Relaxed structures: AlAs

One point defect at a time was put into AlAs: Al vacancy; Al-on-As antisite; Cu interstitial. The perfect cell has 54 atoms. Its lattice was held, and the atoms relaxed.

A neutral Al vacancy in AlAs (F-43m), 54-atom cell, spin-polarized, relaxed in PBE (GPAW):
{"group": "F-43m", "cell": {"a": 17.208}, "sites": [["Al", "16e", 0.0833, 0.0833, 0.9167], ["Al", "16e", 0.0834, 0.0834, 0.5834], ["Al", "24g", 0.083, 0.25, 0.75], ["Al", "48h", 0.0848, 0.0848, 0.2502], ["As", "4a", 0, 0, 0], ["As", "16e", 0.1668, 0.1668, 0.6668], ["As", "16e", 0.1694, 0.1694, 0.3306], ["As", "24f", 0, 0, 0.3335], ["As", "48h", 0.0001, 0.1666, 0.1666]]}

A neutral Al-on-As antisite in AlAs (F-43m), 54-atom cell, spin-polarized, relaxed in PBE (GPAW):
{"group": "F-43m", "cell": {"a": 17.208}, "sites": [["Al", "4a", 0, 0, 0], ["Al", "4d", 0.25, 0.25, 0.75], ["Al", "16e", 0.1638, 0.1638, 0.6638], ["Al", "16e", 0.1667, 0.1667, 0.3333], ["Al", "24f", 0, 0, 0.3334], ["Al", "48h", 0.0003, 0.1667, 0.1667], ["As", "16e", 0.0833, 0.0833, 0.4167], ["As", "16e", 0.0833, 0.0833, 0.0833], ["As", "24g", 0.0834, 0.25, 0.25], ["As", "48h", 0.0826, 0.0826, 0.7505]]}

A neutral Cu interstitial in AlAs (F-43m), 54-atom cell, relaxed in PBE (GPAW):
{"group": "F-43m", "cell": {"a": 17.208}, "sites": [["Al", "4b", 0, 0, 0.5], ["Al", "16e", 0.1668, 0.1668, 0.1668], ["Al", "16e", 0.1694, 0.1694, 0.8306], ["Al", "24f", 0, 0, 0.168], ["Al", "48h", 0.0001, 0.1663, 0.3337], ["As", "4c", 0.25, 0.25, 0.25], ["As", "16e", 0.0832, 0.0832, 0.5832], ["As", "16e", 0.085, 0.085, 0.915], ["As", "24g", 0.0825, 0.25, 0.75], ["As", "48h", 0.0836, 0.0836, 0.25], ["Cu", "4a", 0, 0, 0]]}
